Relaxed structures: MnRh2Ga

The amount of Ni in MnRh2Ga was varied, by putting it in place of one Mn atom in cells of 32 and 16 atoms. In each cell the atoms and the lattice relaxed.

MnRh2Ga (Fm-3m), spin-polarized, relaxed in PBEsol:
{"group": "Fm-3m", "cell": {"a": 5.968}, "sites": [["Ga", "4b", 0, 0, 0.5], ["Mn", "4a", 0, 0, 0], ["Rh", "8c", 0.25, 0.25, 0.25]]}

MnRh2Ga (Fm-3m), spin-polarized, relaxed in r2SCAN+rVV10:
{"group": "Fm-3m", "cell": {"a": 5.999}, "sites": [["Ga", "4b", 0, 0, 0.5], ["Mn", "4a", 0, 0, 0], ["Rh", "8c", 0.25, 0.25, 0.25]]}

MnRh2Ga (Fm-3m), spin-polarized, relaxed in HSE06:
{"group": "Fm-3m", "cell": {"a": 6.05}, "sites": [["Ga", "4b", 0, 0, 0.5], ["Mn", "4a", 0, 0, 0], ["Rh", "8c", 0.25, 0.25, 0.25]]}

MnRh2Ga (Fm-3m), spin-polarized, relaxed in HSEsol:
{"group": "Fm-3m", "cell": {"a": 5.992}, "sites": [["Ga", "4b", 0, 0, 0.5], ["Mn", "4a", 0, 0, 0], ["Rh", "8c", 0.25, 0.25, 0.25]]}

Ni substituting for Mn in MnRh2Ga (Fm-3m), 12.5% Ni, spin-polarized, relaxed in r2SCAN:
{"group": "Fm-3m", "cell": {"a": 12.018}, "sites": [["Ga", "8c", 0.25, 0.25, 0.25], ["Ga", "24e", 0, 0, 0.2503], ["Mn", "4b", 0, 0, 0.5], ["Mn", "24d", 0, 0.25, 0.25], ["Ni", "4a", 0, 0, 0], ["Rh", "32f", 0.1233, 0.1233, 0.1233], ["Rh", "32f", 0.1251, 0.1251, 0.3749]]}

Ni substituting for Mn in MnRh2Ga (Fm-3m), 12.5% Ni, spin-polarized, relaxed in PBEsol:
{"group": "Fm-3m", "cell": {"a": 11.921}, "sites": [["Ga", "8c", 0.25, 0.25, 0.25], ["Ga", "24e", 0, 0, 0.2499], ["Mn", "4b", 0, 0, 0.5], ["Mn", "24d", 0, 0.25, 0.25], ["Ni", "4a", 0, 0, 0], ["Rh", "32f", 0.124, 0.124, 0.124], ["Rh", "32f", 0.1251, 0.1251, 0.3749]]}

Ni substituting for Mn in MnRh2Ga (Fm-3m), 12.5% Ni, spin-polarized, relaxed in r2SCAN+rVV10:
{"group": "Fm-3m", "cell": {"a": 11.975}, "sites": [["Ga", "8c", 0.25, 0.25, 0.25], ["Ga", "24e", 0, 0, 0.2503], ["Mn", "4b", 0, 0, 0.5], ["Mn", "24d", 0, 0.25, 0.25], ["Ni", "4a", 0, 0, 0], ["Rh", "32f", 0.1234, 0.1234, 0.1234], ["Rh", "32f", 0.1251, 0.1251, 0.3749]]}

Ni substituting for Mn in MnRh2Ga (Fm-3m), 25% Ni, spin-polarized, relaxed in r2SCAN:
{"group": "Pm-3m", "cell": {"a": 6.0}, "sites": [["Ga", "1b", 0.5, 0.5, 0.5], ["Ga", "3d", 0, 0, 0.5], ["Mn", "3c", 0, 0.5, 0.5], ["Ni", "1a", 0, 0, 0], ["Rh", "8g", 0.2469, 0.2469, 0.2469]]}

Ni substituting for Mn in MnRh2Ga (Fm-3m), 25% Ni, spin-polarized, relaxed in PBEsol:
{"group": "Pm-3m", "cell": {"a": 5.952}, "sites": [["Ga", "1b", 0.5, 0.5, 0.5], ["Ga", "3d", 0, 0, 0.5], ["Mn", "3c", 0, 0.5, 0.5], ["Ni", "1a", 0, 0, 0], ["Rh", "8g", 0.2481, 0.2481, 0.2481]]}

Ni substituting for Mn in MnRh2Ga (Fm-3m), 25% Ni, spin-polarized, relaxed in r2SCAN+rVV10:
{"group": "Pm-3m", "cell": {"a": 5.978}, "sites": [["Ga", "1b", 0.5, 0.5, 0.5], ["Ga", "3d", 0, 0, 0.5], ["Mn", "3c", 0, 0.5, 0.5], ["Ni", "1a", 0, 0, 0], ["Rh", "8g", 0.247, 0.247, 0.247]]}

Ni substituting for Mn in MnRh2Ga (Fm-3m), 25% Ni, spin-polarized, relaxed in HSE06:
{"group": "Pm-3m", "cell": {"a": 6.013}, "sites": [["Ga", "1b", 0.5, 0.5, 0.5], ["Ga", "3d", 0, 0, 0.5], ["Mn", "3c", 0, 0.5, 0.5], ["Ni", "1a", 0, 0, 0], ["Rh", "8g", 0.2463, 0.2463, 0.2463]]}

Ni substituting for Mn in MnRh2Ga (Fm-3m), 25% Ni, spin-polarized, relaxed in HSEsol:
{"group": "Pm-3m", "cell": {"a": 5.957}, "sites": [["Ga", "1b", 0.5, 0.5, 0.5], ["Ga", "3d", 0, 0, 0.5], ["Mn", "3c", 0, 0.5, 0.5], ["Ni", "1a", 0, 0, 0], ["Rh", "8g", 0.2464, 0.2464, 0.2464]]}
